Li2CoF5 (C2/c)

The starting structure is that of Li2MnF5 (C2/c), with Mn replaced by Co.

Method
VASP relaxed the atoms and the lattice in PBE+U, with PBE PAW potentials (Li_sv, F, Co), a 520 eV cutoff, Gaussian smearing of 0.05 eV, U = 3.32 eV on Co d and 5×5×4 k-points along the computed cell's own vectors. r2SCAN was run once at that geometry, with no U, from the same starting spins. The spins are collinear and spin–orbit coupling is left out, so no moment has an orbital part. An atom's moment is the part within a sphere round it, so the atoms' moments needn't add up to the cell's. In a test, such moments on V to Ni lay typically 0.2 to 0.4 μB from measured ordered moments. In a test, a search of spin orders like the one below ended with antiparallel spins for three in four known antiferromagnets, and with parallel ones for seven in eight ferromagnets.

Computing times, on virtual CPUs of a shared Intel Xeon server
Method | k-points | Work | Runs | Total CPU time
PBE+U (VASP) | 5×5×4 | 1 cell of 16 atoms, relaxed | 13 | 4.3 h
r2SCAN (VASP) | 5×5×4 | 1 cell of 16 atoms, fixed geometry | 1 | 85 min
A total includes any relaxation, mostly from another method's geometry, and further runs for band edges, spin states, other properties or references, whose cells and meshes can differ.

The PBE+U formation energy is against the pure elements, each relaxed by the same method but with no U on Co. It includes the fitted corrections of Wang et al. (2021) that the Materials Project uses: −0.462 eV for each F and −1.638 eV for each Co. In a test on known compounds, such values lay typically 0.05 eV per atom from measured enthalpies, and over 0.18 in one case of ten. It doesn't show whether the crystal is stable against other compounds.

Structure
The crystal is monoclinic (C2/c). Its 16-atom cell in fractional coordinates:
a, b, c = 5.659, 5.659, 7.154 Å; α, β, γ = 109.91°, 109.91°, 53.89°
Li 0.6501 0.6117 0.2259
Li 0.6117 0.6501 0.7259
Li 0.3499 0.3883 0.7741
Li 0.3883 0.3499 0.2741
F 0.8233 0.1767 0.75
F 0.1767 0.8233 0.25
F 0.4087 0.7555 0.9537
F 0.2445 0.5913 0.5463
F 0.5913 0.2445 0.0463
F 0.7555 0.4087 0.4537
F 0.0439 0.3172 0.144
F 0.6828 0.9561 0.356
F 0.9561 0.6828 0.856
F 0.3172 0.0439 0.644
Co 0 0 0.5
Co 0 0 0

Spin moments in μB, in the same order of atoms:
PBE+U: 0.00 0.00 0.00 0.00 0.00 0.00 −0.10 0.10 −0.10 0.10 −0.15 0.15 −0.15 0.15 3.26 −3.26
r2SCAN: 0.00 0.00 0.00 0.00 0.00 0.00 −0.10 0.10 −0.10 0.10 −0.17 0.17 −0.17 0.17 3.23 −3.23

Results
Property | Method and value
Net spin moment of the 16-atom cell | PBE+U gives 0.00 μB, r2SCAN gives 0.00 μB
Formation energy | PBE+U gives −2.727 eV/atom
Volume | PBE+U gives 10.69 Å³ per atom

In PBE+U the state given has antiparallel spins that cancel, and a gap at the computed k-points. Its spins started with sizes of 4 μB on Co. The crystal was first relaxed from a start with parallel spins, and one other pattern of signs was then tried at that geometry. That lay 12 meV per atom of Co below the first state, so it was relaxed in its turn and is the one given. The first had parallel spins, with a net moment of 8.00 μB for this cell. An order that wasn't tried may lie lower. The same was done from low starting moments on Co, which ended 55 meV per atom higher, with no moment on Co. The relaxation kept the symmetry of the atoms and their starting spins. Any distortions of under 0.02 Å were then averaged out.